Relaxed structures from a DFT study of F on As's site in GaAs (F-43m)

They can include metastable forms and reference structures, such as a clean host or a free molecule. Learned potentials proposed many of the starting structures, and made any amorphous part.

A periodic cell (As26FGa27), relaxed in r2SCAN:
54
Lattice="-8.502 0 8.502 0 8.502 8.502 -8.502 8.502 0" pbc="T T T"
Ga -8.513 5.712 2.806
Ga -2.833 5.67 2.839
As -4.258 4.253 4.248
As -7.085 7.119 4.234
As -9.922 9.895 4.222
Ga -2.838 2.849 5.666
Ga -5.667 5.674 5.669
Ga -8.51 8.512 5.671
Ga -2.803 8.485 5.7
Ga -8.497 14.163 5.667
As -7.094 4.226 7.101
As -9.926 7.084 7.074
As -4.251 7.083 7.092
As -12.78 9.891 7.089
As -7.086 9.924 7.084
As -9.918 12.751 7.087
Ga -8.516 5.665 8.493
Ga -11.324 8.509 8.496
Ga -5.675 8.504 8.502
Ga -8.5 11.341 8.503
Ga -11.334 14.168 8.504
Ga -8.439 0.229 8.596
Ga -14.236 11.241 8.556
As -9.911 4.226 9.909
As -12.758 7.107 9.91
As -7.094 7.082 9.912
As -9.916 9.924 9.92
As -4.266 9.933 9.911
As -12.788 12.712 9.916
As -7.093 12.778 9.912
As -9.903 15.645 9.89
F -14.95 9.992 10.47
Ga -16.95 11.198 11.213
Ga -5.691 5.645 11.324
Ga -8.502 8.502 11.333
Ga -2.861 8.491 11.318
Ga -5.684 11.349 11.324
Ga -11.324 11.352 11.338
Ga -14.049 8.53 11.434
As -7.095 9.932 12.744
As -15.613 12.692 12.696
As -9.915 12.792 12.738
As -12.782 15.578 12.732
As -9.913 7.081 12.755
As -12.679 9.952 12.826
Ga -5.694 8.489 14.154
Ga -14.179 11.354 14.169
Ga -8.524 11.354 14.152
Ga -11.355 14.185 14.155
As -9.936 9.953 15.577
As -12.78 12.789 15.584
As -15.632 15.654 15.618
Ga -11.364 11.358 16.981
Ga -14.203 14.214 16.989

A periodic cell (As26FGa27, charge +2), relaxed in HSE06:
54
Lattice="-8.502 0 8.502 0 8.502 8.502 -8.502 8.502 0" pbc="T T T"
Ga -8.431 8.384 0.063
Ga -5.663 2.845 2.836
Ga -5.727 8.384 2.767
Ga -0.292 3.167 3.125
As -4.256 4.276 4.244
As -7.146 7.077 4.236
As -9.94 9.897 4.277
Ga -5.652 5.719 5.642
Ga -2.834 2.889 5.67
Ga -8.484 8.517 5.699
Ga -5.662 11.297 5.669
As -7.139 4.306 7.043
As -9.933 7.099 7.068
As -4.246 7.111 7.082
As -12.728 9.895 7.063
As -7.084 9.933 7.097
As -9.909 12.776 7.094
Ga -5.38 3.161 8.213
Ga -8.491 5.742 8.508
Ga -2.806 5.72 8.487
Ga -11.302 8.515 8.518
Ga -5.66 8.522 8.496
Ga -8.502 11.347 8.501
Ga -2.834 11.298 8.495
Ga -5.649 14.098 8.485
As -9.955 4.304 9.859
As -12.761 7.071 9.855
As -7.082 7.133 9.919
F -15.567 9.141 9.903
As -9.905 9.931 9.919
As -4.26 9.933 9.92
As -7.082 12.74 9.919
As -12.71 12.805 9.973
As -9.902 15.579 9.985
Ga -5.676 5.738 11.327
Ga -8.506 8.521 11.342
Ga -2.863 8.518 11.321
Ga -11.332 11.299 11.339
Ga -11.357 5.715 11.35
Ga -8.514 14.1 11.351
As -12.825 9.897 12.677
As -7.081 9.932 12.74
As -9.919 7.108 12.756
As -9.935 12.717 12.771
As -15.53 12.803 12.794
As -12.736 15.6 12.766
Ga -5.681 8.515 14.137
Ga -8.515 5.715 14.195
Ga -11.332 8.515 14.17
Ga -8.504 11.3 14.166
Ga -11.335 14.159 14.167
As -12.73 12.716 15.566
As -15.52 15.572 15.598
As -9.839 9.898 15.662

A periodic cell (As26FGa27, charge +1, net moment 1 μB), relaxed in HSE06:
54
Lattice="-8.502 0 8.502 0 8.502 8.502 -8.502 8.502 0" pbc="T T T"
Ga -8.436 8.389 0.059
Ga -2.834 0.023 2.838
Ga -5.662 2.834 2.835
Ga -5.717 8.383 2.779
Ga -2.842 5.694 2.851
As -4.253 4.261 4.245
As -7.133 7.069 4.247
As -9.895 9.942 4.229
Ga -5.663 0.021 5.663
Ga -8.496 2.82 5.681
Ga -2.831 2.867 5.668
Ga -5.647 5.697 5.654
Ga -8.505 8.524 5.669
Ga -5.671 11.323 5.651
As -7.114 4.298 7.063
As -9.933 7.112 7.067
As -4.252 7.107 7.088
As -12.772 9.94 7.105
As -7.083 9.928 7.079
As -9.91 12.765 7.09
Ga -5.611 2.982 8.442
Ga -11.317 2.82 8.503
Ga -8.508 5.723 8.492
Ga -2.818 5.698 8.484
Ga -11.331 8.524 8.496
Ga -5.668 8.524 8.503
Ga -8.502 11.336 8.498
Ga -5.65 14.109 8.485
As -9.933 4.296 9.886
As -12.751 7.066 9.867
As -7.082 7.111 9.916
F -15.574 9.118 9.911
As -9.921 9.928 9.917
As -4.243 9.928 9.918
As -7.082 12.738 9.918
As -12.734 12.798 9.948
As -9.911 15.573 9.97
Ga -5.66 5.724 11.342
Ga -8.497 8.522 11.331
Ga -11.349 11.322 11.329
Ga -8.549 2.976 11.382
Ga -8.515 14.11 11.35
As -9.911 7.106 12.748
As -12.815 9.899 12.686
As -7.082 9.929 12.755
As -9.936 12.719 12.77
As -15.555 12.798 12.768
As -12.735 15.614 12.768
Ga -8.516 5.696 14.18
Ga -11.332 8.507 14.168
Ga -11.335 14.167 14.167
As -12.73 12.719 15.566
As -15.533 15.569 15.59
As -9.85 9.896 15.651

A periodic cell (As26FGa27), relaxed in HSE06:
54
Lattice="-8.502 0 8.502 0 8.502 8.502 -8.502 8.502 0" pbc="T T T"
Ga -5.657 2.838 2.842
Ga -5.686 8.295 2.809
Ga -2.773 0.085 2.858
As -9.76 10.064 4.095
As -4.241 4.257 4.259
As -7.127 7.038 4.286
Ga -8.525 8.583 5.608
Ga -8.485 2.857 5.711
Ga -11.333 5.703 5.667
Ga -5.645 5.668 5.694
Ga -14.143 8.585 5.726
Ga -11.334 11.328 5.671
As -9.957 7.199 7.043
As -7.104 4.311 7.121
As -4.25 7.125 7.086
As -7.082 9.947 7.062
As -9.922 12.761 7.079
As -12.909 10.064 7.244
Ga -11.289 2.854 8.515
Ga -2.855 5.672 8.481
Ga -8.545 5.782 8.455
Ga -5.67 8.548 8.504
Ga -11.393 8.583 8.474
Ga -8.508 11.341 8.493
Ga -5.644 14.111 8.481
Ga -8.476 16.8 8.523
Ga -6.025 2.916 8.86
As -9.88 4.31 9.896
As -12.713 7.036 9.871
As -7.083 7.133 9.918
F -15.567 8.816 9.909
As -9.939 9.947 9.918
As -4.227 9.946 9.917
As -7.082 12.739 9.919
As -12.789 12.816 9.94
As -9.948 15.543 9.97
Ga -8.149 2.92 10.985
Ga -8.497 8.548 11.33
Ga -11.38 11.359 11.317
Ga -11.308 5.667 11.356
Ga -5.617 5.789 11.382
Ga -8.518 14.112 11.357
As -12.831 9.902 12.671
As -15.56 12.819 12.715
As -9.916 7.124 12.75
As -7.084 9.946 12.774
As -9.948 12.725 12.782
As -12.706 15.706 12.797
Ga -8.52 5.671 14.143
Ga -14.185 11.36 14.123
Ga -11.337 8.536 14.166
As -12.718 12.724 15.555
As -15.536 15.54 15.552
As -9.84 9.897 15.661

A periodic cell (As26FGa27, charge +2), relaxed in DD-RSH-CAM:
54
Lattice="-8.502 0 8.502 0 8.502 8.502 -8.502 8.502 0" pbc="T T T"
Ga -8.42 8.401 0.073
Ga -5.663 2.846 2.836
Ga -5.738 8.401 2.757
Ga -0.274 3.152 3.107
As -4.255 4.277 4.246
As -7.145 7.083 4.23
As -9.934 9.894 4.271
Ga -5.656 5.72 5.641
Ga -2.834 2.882 5.67
Ga -8.482 8.516 5.699
Ga -5.661 11.294 5.669
As -7.143 4.302 7.046
As -9.933 7.1 7.067
As -4.244 7.11 7.081
As -12.734 9.892 7.07
As -7.084 9.933 7.099
As -9.911 12.777 7.093
Ga -5.398 3.147 8.231
Ga -8.491 5.743 8.508
Ga -2.806 5.72 8.492
Ga -11.302 8.514 8.519
Ga -5.659 8.521 8.495
Ga -8.503 11.348 8.5
Ga -2.833 11.295 8.494
Ga -5.648 14.096 8.484
As -9.953 4.3 9.855
As -12.767 7.077 9.856
As -7.082 7.135 9.919
F -15.567 9.153 9.903
As -9.904 9.932 9.919
As -4.261 9.933 9.92
As -7.082 12.741 9.919
As -12.713 12.801 9.977
As -9.896 15.585 9.983
Ga -11.357 5.715 11.346
Ga -5.677 5.739 11.326
Ga -8.507 8.52 11.343
Ga -2.863 8.518 11.32
Ga -11.333 11.296 11.34
Ga -8.515 14.099 11.351
As -12.83 9.894 12.672
As -7.081 9.932 12.739
As -9.92 7.107 12.757
As -9.937 12.715 12.772
As -15.526 12.799 12.791
As -12.736 15.6 12.766
Ga -5.683 8.514 14.137
Ga -8.511 5.715 14.195
Ga -11.332 8.521 14.17
Ga -8.505 11.298 14.166
Ga -11.335 14.158 14.167
As -12.729 12.713 15.564
As -15.521 15.578 15.604
As -9.834 9.894 15.666

A periodic cell (As26FGa27, charge +1, net moment 1 μB), relaxed in DD-RSH-CAM:
54
Lattice="-8.502 0 8.502 0 8.502 8.502 -8.502 8.502 0" pbc="T T T"
Ga -2.818 2.818 0.003
Ga -8.416 8.414 0.08
Ga -2.834 0.023 2.835
Ga -5.664 2.834 2.833
Ga -5.738 8.406 2.757
As -4.256 4.262 4.242
As -7.128 7.077 4.24
As -9.891 9.939 4.226
Ga -5.662 0.021 5.662
Ga -8.495 2.819 5.678
Ga -2.83 2.87 5.667
Ga -5.649 5.697 5.652
Ga -8.501 8.524 5.669
Ga -5.673 11.32 5.654
As -7.115 4.295 7.064
As -9.932 7.111 7.065
As -4.248 7.107 7.084
As -12.774 9.938 7.107
As -7.083 9.925 7.085
As -9.909 12.765 7.092
Ga -5.626 2.97 8.458
Ga -8.507 5.721 8.492
Ga -2.816 5.7 8.486
Ga -11.328 8.523 8.496
Ga -5.665 8.517 8.501
Ga -8.5 11.338 8.5
Ga -5.65 14.115 8.484
As -9.934 4.295 9.884
As -12.758 7.077 9.869
As -7.083 7.107 9.918
F -15.578 9.064 9.92
As -9.916 9.925 9.916
As -4.248 9.926 9.918
As -7.081 12.743 9.917
As -12.735 12.794 9.948
As -9.904 15.582 9.965
Ga -5.659 5.721 11.342
Ga -8.499 8.517 11.334
Ga -11.346 11.32 11.328
Ga -8.514 14.115 11.35
Ga -8.539 2.97 11.372
Ga -11.347 5.697 11.35
As -12.826 9.9 12.675
As -9.916 7.108 12.752
As -7.081 9.925 12.752
As -9.935 12.72 12.769
As -15.554 12.796 12.769
As -12.733 15.612 12.767
Ga -8.515 5.699 14.184
Ga -11.333 8.518 14.169
Ga -11.334 14.167 14.168
As -12.731 12.718 15.566
As -15.537 15.581 15.596
As -9.84 9.898 15.661

A periodic cell (As26FGa27), relaxed in DD-RSH-CAM:
54
Lattice="-8.502 0 8.502 0 8.502 8.502 -8.502 8.502 0" pbc="T T T"
Ga -5.658 2.838 2.842
Ga -5.7 8.307 2.796
Ga -2.77 0.087 2.857
As -9.755 10.071 4.089
As -4.241 4.256 4.259
As -7.127 7.04 4.285
Ga -8.524 8.585 5.606
Ga -5.643 0.086 5.729
Ga -8.483 2.856 5.714
Ga -11.333 5.703 5.667
Ga -5.644 5.668 5.696
Ga -11.334 11.324 5.671
As -9.96 7.204 7.04
As -7.099 4.307 7.127
As -4.248 7.13 7.084
As -7.081 9.947 7.062
As -9.922 12.761 7.079
As -12.914 10.071 7.249
Ga -11.286 2.853 8.517
Ga -2.857 5.672 8.48
Ga -8.547 5.783 8.453
Ga -5.671 8.546 8.505
Ga -11.395 8.585 8.475
Ga -8.507 11.34 8.494
Ga -5.643 14.109 8.48
Ga -8.461 16.813 8.537
Ga -6.032 2.897 8.867
As -9.874 4.305 9.901
As -12.715 7.038 9.872
As -7.083 7.131 9.918
F -15.568 8.812 9.911
As -9.939 9.947 9.919
As -4.228 9.947 9.916
As -7.081 12.74 9.919
As -12.796 12.813 9.935
As -9.946 15.545 9.969
Ga -8.14 2.9 10.977
Ga -8.497 8.546 11.33
Ga -11.383 11.359 11.315
Ga -11.307 5.667 11.357
Ga -5.615 5.79 11.383
Ga -8.518 14.11 11.359
As -12.838 9.899 12.664
As -15.565 12.815 12.708
As -9.918 7.128 12.752
As -7.085 9.946 12.774
As -9.95 12.721 12.784
As -12.704 15.711 12.8
Ga -8.521 5.671 14.141
Ga -14.187 11.359 14.121
Ga -11.337 8.545 14.165
As -12.717 12.721 15.553
As -15.536 15.541 15.554
As -9.833 9.894 15.668
